Crystal record: GeV3C3Sn (Amm2)

This crystal was modelled from GeSi3C3Sn (Amm2; itself made from SiC by substitution) by replacing Si by Ta, then replacing Ta by V.

We optimised the atoms and lattice with plane-wave PBEsol in our DFT code, keeping the symmetry. For comparison we relaxed it with the hybrid HSE06 (our DFT code), the machine-learned potential PET-MAD-S 1.6 and r2SCAN (our DFT code).

Computing times, on virtual CPUs of a shared AMD EPYC server
Method | k-points | One run
PBEsol (our DFT code) | 11×7×7 | 60 s on 1 CPU
OFR2 (VASP) | 11×7×7 | not given
r2SCAN (our DFT code) | 11×7×7 | 56 s on 1 CPU
HISS (our DFT code) | 9×6×6 | 95 s on 4 CPUs
HSE06 (our DFT code) | 9×6×6 | 91 s on 4 CPUs
PET-MAD-S 1.6 | n/a | under 1 s on 1 CPU
PBEsol+DMFT (w2dynamics) | 10×6×6 | not given
One run is the wall time to compute the 8-atom cell from scratch, at fixed geometry with those k-points, plus any analysis of its bands, orbitals and charges, which differs between methods. DMFT's k-points and times are for primitive cells, which can have fewer atoms, and one run covers its bands and all the iterations of its loop.

The formation energy's elemental references include diamond-cubic C. HSE06 tends to make a metal's bands too wide and its moments too large, so a GGA is often nearer to measurement. The density of states is a broadened average over interpolated bands, and can be 20% or more from the value at the Fermi level itself.

The crystal is orthorhombic (Amm2). Its primitive cell in extended XYZ format, in Å:
8
Lattice="3.2836 0 0 0 3.499 5.0264 0 -3.499 5.0264" pbc="T T T"
C 1.642 1.757 7.456
C 1.642 -1.757 7.456
C 0 0 5.16
V 0 -1.404 6.506
V 0 1.404 6.506
V 1.642 0 8.261
Ge 0 0 0.128
Sn 1.642 0 3.763

Property | PBEsol | HSE06 | PET-MAD-S 1.6 | r2SCAN
Formation energy (eV/atom) | 0.455 | 0.396 | 0.341 | 0.346
Volume per atom (Å³) | 14.44 | 14.46 | 14.80 | 14.67
Bulk modulus (GPa) | 137 | n/a | n/a | 139
Density of states at E_F (states/eV per atom) | 0.65 | 0.30 | n/a | 0.63
Shear modulus (GPa) | 27 | n/a | n/a | 37
Debye temperature from elasticity (K) | 306 | n/a | n/a | 361
Highest phonon at Γ (cm⁻¹) | 662 | 705 | 664 | 663

It has no band gap in PBEsol, and the states at the Fermi level are mainly V d. It has none in HISS or HSE06 either. Dynamical mean-field theory (PBEsol+DMFT in w2dynamics; U = 4.9 eV and J = 0.64 eV on V d) describes the paramagnet at 600 K. Such results depend on U and J. The paramagnet is a Fermi liquid. It has a mass enhancement of 1.2 and no large unscreened d moment.

At 0 K, PBEsol finds no imaginary vibration at the zone centre, though PET-MAD-S 1.6 finds almost no stiffness against one strain. In PBEsol it is unstable against its elements.